Relaxed structures: K2BaMnV2O8

One point defect at a time was put into K2BaMnV2O8: O vacancy (5-fold site); K vacancy; Mn-on-V antisite. The perfect cell has 28 atoms. Its lattice was held, and the atoms relaxed.

A neutral O vacancy (5-fold site) in K2BaMnV2O8 (P-3m1), 28-atom cell, spin-polarized, relaxed in HSE06 (doubtful: the result may have an error that comes from the set-up or the analysis):
27
Lattice="5.7214 0 0 -2.8607 4.9548 0 0 0 14.7432" pbc="T T T"
O 2.649 1.774 0.086
V 2.869 1.647 1.725
O 4.318 0.81 2.136
O 1.54 0.8 2.391
O 2.938 3.221 2.391
K 0.05 3.275 2.485
Mn 5.657 0.037 3.61
K 2.968 1.59 4.94
O 0.082 1.564 5.046
O 1.547 4.102 5.046
V 0.232 3.169 5.685
O -0.442 3.559 7.181
Ba -2.726 4.877 7.417
O 2.674 1.759 7.478
V 2.83 1.67 9.12
O 4.259 0.845 9.615
O 1.46 0.854 9.746
O 2.851 3.263 9.746
K -0.017 3.313 9.786
Mn 5.693 0.016 11.066
K 2.866 1.648 12.253
O -1.364 4.091 12.349
O 0.014 1.675 12.502
O 1.417 4.105 12.502
V -0.009 3.309 13.027
O -0.19 3.413 14.677
Ba -2.694 4.858 14.717

A neutral O vacancy (5-fold site) in K2BaMnV2O8 (P-3m1), 28-atom cell, spin-polarized, relaxed in PBEsol (doubtful: the result may have an error that comes from the set-up or the analysis):
27
Lattice="5.6487 0 0 -2.8243 4.8919 0 0 0 14.5845" pbc="T T T"
O 2.613 1.753 0.047
V 2.834 1.625 1.707
O 4.288 0.786 2.157
O 1.491 0.775 2.386
O 2.898 3.213 2.386
K 0.05 3.232 2.475
Mn 5.625 0.014 3.595
K 2.911 1.581 4.835
O 0.069 1.543 4.982
O 1.523 4.061 4.982
V 0.192 3.15 5.614
O -0.389 3.486 7.159
O 2.62 1.748 7.349
Ba -2.698 4.819 7.338
V 2.794 1.648 9.01
O 4.233 0.817 9.52
O 1.416 0.825 9.651
K -0.011 3.267 9.729
O 2.818 3.253 9.651
Mn 5.622 0.016 10.946
K 2.833 1.625 12.098
O -1.372 4.054 12.195
O 0.015 1.622 12.334
O 1.427 4.068 12.334
V -0.006 3.265 12.882
O -0.191 3.372 14.547
Ba -2.66 4.797 14.571

A neutral O vacancy (5-fold site) in K2BaMnV2O8 (P-3m1), 28-atom cell, spin-polarized, relaxed in r2SCAN (doubtful: the result may have an error that comes from the set-up or the analysis):
27
Lattice="5.6911 0 0 -2.8456 4.9287 0 0 0 14.7037" pbc="T T T"
O 2.673 1.742 0.055
V 2.858 1.635 1.718
O 4.303 0.801 2.184
O 1.508 0.793 2.385
O 2.913 3.226 2.385
K 0.052 3.256 2.499
Mn 5.664 0.015 3.624
K 2.925 1.597 4.876
O 0.053 1.573 5.021
O 1.51 4.096 5.021
V 0.186 3.179 5.667
O -0.37 3.5 7.228
O 2.664 1.748 7.422
Ba -2.732 4.863 7.392
V 2.818 1.659 9.083
O 4.251 0.831 9.602
O 1.44 0.839 9.721
O 2.839 3.262 9.721
K -0.011 3.292 9.816
Mn 5.667 0.014 11.034
K 2.853 1.639 12.192
O -1.377 4.081 12.318
O 0.012 1.652 12.434
O 1.42 4.093 12.434
V -0.006 3.289 12.989
O -0.153 3.374 14.658
Ba -2.708 4.849 14.687

A neutral K vacancy in K2BaMnV2O8 (P-3m1), 28-atom cell, spin-polarized, relaxed in HSE06 (doubtful: the result may have an error that comes from the set-up or the analysis):
27
Lattice="5.7214 0 0 -2.8607 4.9548 0 0 0 14.7432" pbc="T T T"
Ba 2.897 4.821 0.11
O 2.518 1.913 0.288
V 2.624 1.766 1.925
O 4.021 0.947 2.347
O 1.235 0.843 2.502
O 2.717 3.397 2.571
Mn 5.622 0.051 3.615
O 0.011 1.598 4.809
K 2.916 1.638 4.943
O 1.505 4.18 4.867
O -1.293 4.065 5.235
V 0.141 3.229 5.439
O 0.401 3.013 7.06
Ba -0.067 0.131 7.362
O 3.162 1.378 7.481
V 2.897 1.66 9.107
O 2.844 3.333 9.467
O 1.441 0.922 9.621
K 0.012 3.348 9.774
O 4.218 0.941 9.917
Mn 5.716 0.004 11.116
O -1.339 3.991 12.179
K 2.858 1.594 12.392
O 1.438 4.016 12.487
O 0.026 1.592 12.662
V -0.026 3.281 13.02
O -0.276 3.575 14.62

A neutral K vacancy in K2BaMnV2O8 (P-3m1), 28-atom cell, spin-polarized, relaxed in PBEsol (doubtful: the result may have an error that comes from the set-up or the analysis):
27
Lattice="5.6487 0 0 -2.8243 4.8919 0 0 0 14.5845" pbc="T T T"
Ba 2.854 4.763 0.105
O 2.5 1.894 0.221
V 2.646 1.714 1.873
O 4.069 0.877 2.266
O 1.269 0.798 2.485
O 2.743 3.331 2.554
Mn 5.568 0.04 3.577
O -0.015 1.579 4.752
O 1.473 4.145 4.812
K 2.857 1.622 4.861
O -1.34 4.048 5.195
V 0.112 3.202 5.404
O 0.385 2.972 7.044
Ba 5.57 0.132 7.284
O 3.099 1.359 7.375
V 2.85 1.637 9.02
O 2.802 3.318 9.412
O 1.39 0.89 9.566
K 0.006 3.302 9.695
O 4.197 0.908 9.817
Mn 5.638 0.009 10.991
O -1.378 3.977 12.064
K 2.808 1.588 12.222
O 1.43 3.997 12.315
O 0.012 1.559 12.491
V -0.034 3.254 12.884
O -0.256 3.54 14.507

A neutral K vacancy in K2BaMnV2O8 (P-3m1), 28-atom cell, spin-polarized, relaxed in r2SCAN (doubtful: the result may have an error that comes from the set-up or the analysis):
27
Lattice="5.6911 0 0 -2.8456 4.9287 0 0 0 14.7037" pbc="T T T"
Ba 2.856 4.826 0.099
O 2.549 1.867 0.242
V 2.661 1.729 1.897
O 4.073 0.903 2.331
O 1.27 0.821 2.501
O 2.744 3.362 2.558
Mn 5.626 0.032 3.613
O 0.012 1.583 4.811
K 2.892 1.628 4.889
O 1.5 4.155 4.86
O -1.325 4.065 5.171
V 0.119 3.224 5.433
O 0.342 3.04 7.082
Ba 5.624 0.111 7.345
O 3.089 1.417 7.428
V 2.868 1.651 9.083
O 2.823 3.323 9.508
O 1.416 0.894 9.628
K 0.003 3.321 9.798
O 4.216 0.908 9.853
Mn 5.679 0.007 11.082
O -1.383 4.017 12.217
K 2.829 1.606 12.312
O 1.42 4.031 12.431
O 0.007 1.594 12.573
V -0.033 3.277 13.004
O -0.22 3.515 14.637

A neutral Mn-on-V antisite in K2BaMnV2O8 (P-3m1), 28-atom cell, spin-polarized, relaxed in HSE06:
28
Lattice="5.7214 0 0 -2.8607 4.9548 0 0 0 14.7432" pbc="T T T"
Ba 0 0 0.004
O 2.861 1.652 0.068
V 2.861 1.652 1.725
O 1.464 0.845 2.31
O 4.258 0.845 2.31
O 2.861 3.265 2.31
K 0 3.303 2.531
Mn 0 0 3.689
K 2.861 1.652 4.875
O 0 1.705 5.054
O -1.384 4.102 5.054
O 1.384 4.102 5.054
Mn 0 3.303 5.646
O 0 3.303 7.285
Ba 0 0 7.358
O 2.861 1.652 7.431
V 2.861 1.652 9.086
O 1.464 0.845 9.671
O 4.257 0.845 9.671
O 2.861 3.264 9.671
K 0 3.303 9.867
Mn 0 0 11.058
K 2.861 1.652 12.237
O 0 1.692 12.447
O -1.395 4.109 12.447
O 1.395 4.109 12.447
V 0 3.303 13.035
O 0 3.303 14.693

A neutral Mn-on-V antisite in K2BaMnV2O8 (P-3m1), 28-atom cell, spin-polarized, relaxed in PBEsol:
28
Lattice="5.6487 0 0 -2.8243 4.8919 0 0 0 14.5845" pbc="T T T"
Ba 0 0 0.014
O 2.824 1.631 0.059
V 2.824 1.631 1.733
O 1.416 0.817 2.328
O 4.233 0.817 2.328
O 2.824 3.257 2.328
K 0 3.261 2.526
Mn 0 0 3.689
K 2.824 1.631 4.807
O 0 1.637 4.934
O -1.406 4.073 4.934
O 1.406 4.073 4.934
Mn 0 3.261 5.559
O 0 3.261 7.222
Ba 0 0 7.265
O 2.824 1.631 7.319
V 2.824 1.631 8.991
O 1.418 0.819 9.59
O 4.23 0.819 9.59
O 2.824 3.254 9.59
K 0 3.261 9.768
Mn 0 0 10.938
K 2.824 1.631 12.093
O 0 1.638 12.296
O -1.405 4.073 12.296
O 1.405 4.073 12.296
V 0 3.261 12.895
O 0 3.261 14.571

A neutral Mn-on-V antisite in K2BaMnV2O8 (P-3m1), 28-atom cell, spin-polarized, relaxed in r2SCAN:
28
Lattice="5.6911 0 0 -2.8456 4.9287 0 0 0 14.7037" pbc="T T T"
Ba 0 0 0.011
O 2.846 1.643 0.065
V 2.846 1.643 1.739
O 1.44 0.832 2.336
O 4.251 0.832 2.336
O 2.846 3.266 2.336
K 0 3.286 2.541
Mn 0 0 3.707
K 2.846 1.643 4.847
O 0 1.671 4.997
O -1.398 4.093 4.997
O 1.398 4.093 4.997
Mn 0 3.286 5.611
Ba 0 0 7.331
O 0 3.286 7.271
O 2.846 1.643 7.393
V 2.846 1.643 9.064
O 1.442 0.833 9.663
O 4.249 0.833 9.663
O 2.846 3.264 9.663
K 0 3.286 9.851
Mn 0 0 11.028
K 2.846 1.643 12.19
O 0 1.666 12.398
O -1.403 4.096 12.398
O 1.403 4.096 12.398
V 0 3.286 12.998
O 0 3.286 14.673
